Relaxed structures: TiTaNbCo9

One point defect at a time was put into TiTaNbCo9: Co vacancy (next to 8 Co, 2 Nb and 2 Ta); Co vacancy (next to 8 Co, 2 Nb and 2 Ti); Co vacancy (next to 8 Co, 1 Nb, 1 Ta and 2 Ti). The perfect cell has 24 atoms. Its lattice was held, and the atoms relaxed.

TiTaNbCo9 (Amm2), relaxed in r2SCAN:
{"group": "Amm2", "cell": {"a": 3.579, "b": 5.066, "c": 15.201}, "sites": [["Co", "2a", 0, 0, 0.1677], ["Co", "2a", 0, 0, 0.499], ["Co", "2a", 0, 0, 0.8333], ["Co", "4e", 0.5, 0.2472, 0.2512], ["Co", "4e", 0.5, 0.2473, 0.4155], ["Co", "4e", 0.5, 0.25, 0.0833], ["Nb", "2a", 0, 0, 0.9991], ["Ta", "2a", 0, 0, 0.6674], ["Ti", "2a", 0, 0, 0.3333]]}

TiTaNbCo9 (Amm2), relaxed in PBEsol:
{"group": "Amm2", "cell": {"a": 3.567, "b": 5.047, "c": 15.143}, "sites": [["Co", "2a", 0, 0, 0.1677], ["Co", "2a", 0, 0, 0.4989], ["Co", "2a", 0, 0, 0.8334], ["Co", "4e", 0.5, 0.2469, 0.2513], ["Co", "4e", 0.5, 0.2471, 0.4155], ["Co", "4e", 0.5, 0.2498, 0.0832], ["Nb", "2a", 0, 0, 0.9992], ["Ta", "2a", 0, 0, 0.6674], ["Ti", "2a", 0, 0, 0.3333]]}

A neutral Co vacancy (next to 8 Co, 2 Nb and 2 Ta) in TiTaNbCo9 (Amm2), 24-atom cell, spin-polarized, relaxed in r2SCAN:
23
Lattice="-3.5795 5.0656 0 3.5795 5.0656 0 0 -2.5328 -7.6006" pbc="T T T"
Co 0.017 0.094 -7.569
Co -0.017 5.16 -7.569
Co -1.79 3.84 -6.362
Co -1.79 1.34 -6.324
Co 1.79 1.341 -6.32
Co 1.79 3.943 -6.298
Ti 0.09 0.011 -5.055
Co 0.01 2.542 -5.07
Ti -0.09 5.076 -5.055
Co -0.01 7.607 -5.07
Co -1.79 3.727 -3.814
Co 1.79 3.737 -3.8
Co 1.79 6.205 -3.848
Co -1.79 6.3 -3.774
Co 0.019 -0.107 -2.558
Co -0.019 4.959 -2.558
Ta -0.097 2.389 -2.504
Ta 0.097 7.454 -2.504
Co 1.79 3.772 -1.326
Co -1.79 6.326 -1.268
Co -1.79 3.798 -1.206
Nb -0.093 0.135 -0.044
Nb 0.093 5.201 -0.044

A neutral Co vacancy (next to 8 Co, 2 Nb and 2 Ta) in TiTaNbCo9 (Amm2), 24-atom cell, spin-polarized, relaxed in PBEsol:
23
Lattice="-3.5671 5.047 0 3.5671 5.047 0 0 -2.5235 -7.5715" pbc="T T T"
Co -0.006 0.054 -7.533
Co 0.006 5.101 -7.533
Co -1.784 1.289 -6.338
Co 1.784 1.278 -6.302
Co -1.784 3.799 -6.304
Co 1.784 3.851 -6.252
Ti 0.026 0.001 -5.047
Co 0.001 2.523 -5.049
Ti -0.026 5.048 -5.047
Co -0.001 7.57 -5.049
Co -1.784 3.769 -3.795
Co 1.784 3.757 -3.758
Co 1.784 6.242 -3.846
Co -1.784 6.295 -3.789
Co -0.007 -0.055 -2.561
Co 0.007 4.992 -2.561
Ta -0.084 2.448 -2.49
Ta 0.084 7.495 -2.49
Co 1.784 3.741 -1.299
Co -1.784 6.31 -1.261
Co -1.784 3.828 -1.223
Nb 0.081 5.125 -0.036
Nb 3.486 5.125 -0.036

A neutral Co vacancy (next to 8 Co, 2 Nb and 2 Ti) in TiTaNbCo9 (Amm2), 24-atom cell, spin-polarized, relaxed in r2SCAN:
23
Lattice="-3.5795 5.0656 0 3.5795 5.0656 0 0 -2.5328 -7.6006" pbc="T T T"
Nb -0.066 -2.411 -7.591
Co -0.003 0.094 -7.58
Nb 0.066 2.655 -7.591
Co 0.003 5.16 -7.58
Co -1.79 1.271 -6.354
Co 1.79 1.213 -6.27
Co -1.79 3.811 -6.312
Ti -0.103 -0.153 -5.099
Co 0.008 2.419 -5.058
Ti 0.103 4.913 -5.099
Co -0.008 7.485 -5.058
Co -1.79 3.782 -3.859
Co 1.79 3.708 -3.809
Co -1.79 6.25 -3.834
Co 1.79 6.261 -3.823
Co -0.011 0.022 -2.569
Co 0.011 5.088 -2.569
Ta -0.024 2.559 -2.507
Ta 0.024 7.625 -2.507
Co -1.79 3.888 -1.25
Co 1.79 3.864 -1.255
Co -1.79 6.389 -1.253
Co 1.79 6.406 -1.265

A neutral Co vacancy (next to 8 Co, 2 Nb and 2 Ti) in TiTaNbCo9 (Amm2), 24-atom cell, spin-polarized, relaxed in PBEsol:
23
Lattice="-3.5671 5.047 0 3.5671 5.047 0 0 -2.5235 -7.5715" pbc="T T T"
Nb 0.067 2.594 -7.52
Nb 3.501 2.594 -7.52
Co 1.784 1.21 -6.253
Co -1.784 1.295 -6.33
Co -1.784 3.805 -6.291
Ti -0.08 -0.079 -5.088
Ti 0.08 4.968 -5.088
Co 0.007 2.464 -5.036
Co -0.007 7.511 -5.036
Co -1.784 3.802 -3.813
Co 1.784 3.756 -3.784
Co -1.784 6.268 -3.83
Co 1.784 6.27 -3.823
Co 0.001 0.002 -2.539
Ta 0 2.526 -2.533
Co -0.001 5.049 -2.539
Ta 0 7.573 -2.533
Co -1.784 6.309 -1.251
Co 1.784 6.35 -1.279
Co -1.784 3.821 -1.224
Co 1.784 3.81 -1.248
Co -0.007 2.575 -0.004
Co 0.007 7.622 -0.004

A neutral Co vacancy (next to 8 Co, 1 Nb, 1 Ta and 2 Ti) in TiTaNbCo9 (Amm2), 24-atom cell, relaxed in r2SCAN:
23
Lattice="-3.5795 5.0656 0 3.5795 5.0656 0 0 -2.5328 -7.6006" pbc="T T T"
Co 0 -0.019 -7.565
Nb 0 7.6 -7.485
Co -1.742 1.245 -6.304
Co 1.742 1.245 -6.304
Co -1.739 3.824 -6.306
Co 1.739 3.824 -6.306
Ti 0 -0.111 -5.055
Co 0 2.533 -5.066
Ti 0 5.177 -5.075
Co -1.742 1.244 -3.83
Co 1.742 1.244 -3.83
Co -1.745 3.817 -3.832
Co 1.745 3.817 -3.832
Co 0 5.084 -2.57
Ta 0 7.597 -2.638
Co 0 -0.015 -2.528
Ta 0 2.536 -2.521
Co -1.811 3.8 -1.268
Co 1.811 3.8 -1.268
Co -1.789 6.332 -1.268
Co 1.789 6.332 -1.268
Nb 0 5.063 -0.01
Co 0 7.614 -0.008

A neutral Co vacancy (next to 8 Co, 1 Nb, 1 Ta and 2 Ti) in TiTaNbCo9 (Amm2), 24-atom cell, relaxed in PBEsol:
23
Lattice="-3.5671 5.047 0 3.5671 5.047 0 0 -2.5235 -7.5715" pbc="T T T"
Co 0 -0.021 -7.536
Nb 0 7.572 -7.448
Co -1.731 1.239 -6.279
Co 1.731 1.239 -6.279
Co -1.729 3.813 -6.281
Co 1.729 3.813 -6.281
Ti 0 5.177 -5.058
Ti 0 -0.13 -5.034
Co 0 2.523 -5.048
Co -1.731 1.236 -3.817
Co 1.731 1.236 -3.817
Co -1.733 3.807 -3.82
Co 1.733 3.807 -3.82
Co 0 5.066 -2.559
Ta 0 7.569 -2.639
Co 0 -0.015 -2.51
Ta 0 2.527 -2.507
Co -1.806 3.786 -1.261
Co 1.806 3.786 -1.261
Co -1.782 6.308 -1.261
Co 1.782 6.308 -1.261
Nb 0 5.044 -0.014
Co 0 7.587 -0.014
